Magnetic moments of BaPrMn2O6 (P4/mmm)

The starting structure is Materials Project mp-19274.

Method
VASP relaxed the atoms and the lattice in PBE+U, with PBE PAW potentials (O, Mn_pv, Ba_sv_GW, Pr_3), a 520 eV cutoff, Gaussian smearing of 0.05 eV, U = 3.9 eV on Mn d and 6×6×3 k-points along the computed cell's own vectors. r2SCAN was run once at that geometry, with no U, from the same starting spins. The spins are collinear and spin–orbit coupling is left out, so no moment has an orbital part. An atom's moment is the part within a sphere round it, so the atoms' moments needn't add up to the cell's. In a test, such moments on V to Ni lay typically 0.2 to 0.4 μB from measured ordered moments. In a test, a search of spin orders like the one below ended with antiparallel spins for three in four known antiferromagnets, and with parallel ones for seven in eight ferromagnets.

Computing times, on virtual CPUs of a shared Intel Xeon server
Method | k-points | Work | Runs | Total CPU time
PBE+U (VASP) | 6×6×3 | 1 cell of 10 atoms, relaxed | 7 | 87 min
r2SCAN (VASP) | 6×6×3 | 1 cell of 10 atoms, fixed geometry | 1 | 7.2 min
A total includes any relaxation, mostly from another method's geometry, and further runs for band edges, spin states, other properties or references, whose cells and meshes can differ.

The 4f electrons of Pr are frozen in the core, as in Pr³⁺, so no computed moment includes theirs. By Hund's rules the free ion has 3.2 μB, from spin and orbit together, and a crystal's field can lower that. In a metal, r2SCAN tends to overstate moments. The PBE+U formation energy is against the pure elements, each relaxed by the same method but with no U on Mn. It includes the fitted corrections of Wang et al. (2021) that the Materials Project uses: −0.687 eV for each O and −1.668 eV for each Mn. In a test on known compounds, such values lay typically 0.05 eV per atom from measured enthalpies, and over 0.18 in one case of ten. It doesn't show whether the crystal is stable against other compounds.

Results
Property | Method and value
Net spin moment of the 10-atom cell, without the 4f electrons of Pr | PBE+U gives 7.00 μB, r2SCAN gives 7.00 μB
Formation energy | PBE+U gives −2.714 eV/atom
Volume | PBE+U gives 12.26 Å³ per atom

In PBE+U the state given has parallel spins, and no gap or one of under 0.1 eV. Its spins started with sizes of 5 μB on Mn. The crystal was first relaxed from a start with parallel spins, and two other patterns of signs were then tried at that geometry. The first state is the one given. The nearest other had antiparallel spins that cancel, and lay 65 meV per atom of Mn above it. An order that wasn't tried may lie lower. The relaxation kept the symmetry of the atoms and their starting spins. Any distortions of under 0.02 Å were then averaged out.

Structure
The crystal is tetragonal, P4/mmm (No. 123), with a = 3.943 Å, c = 7.885 Å. These and the sites are of the conventional cell, and the computed one has 10 atoms.

Element | Site | Position | Spin moment in PBE+U, without the 4f electrons of Pr (μB) | Spin moment in r2SCAN, without the 4f electrons of Pr (μB)
O | 1c | 1/2, 1/2, 0 | −0.10 | −0.03
O | 4i | 0, 1/2, 0.2274 | −0.08 | −0.01
O | 1d | 1/2, 1/2, 1/2 | −0.04 | 0.03
Mn | 2h | 1/2, 1/2, 0.2472 | 3.62 | 3.39
Ba | 1b | 0, 0, 1/2 | 0.00 | 0.00
Pr | 1a | 0, 0, 0 | 0.02 | 0.02

Experiment
The measured lattice constant a is 3.889 Å at 295 K (Blasco et al., 2024; one of 2 reports), while PBE+U gives 3.943 Å. The measured lattice constant c is 7.7317 Å at 295 K (Blasco et al., 2024; one of 2 reports), while PBE+U gives 7.885 Å.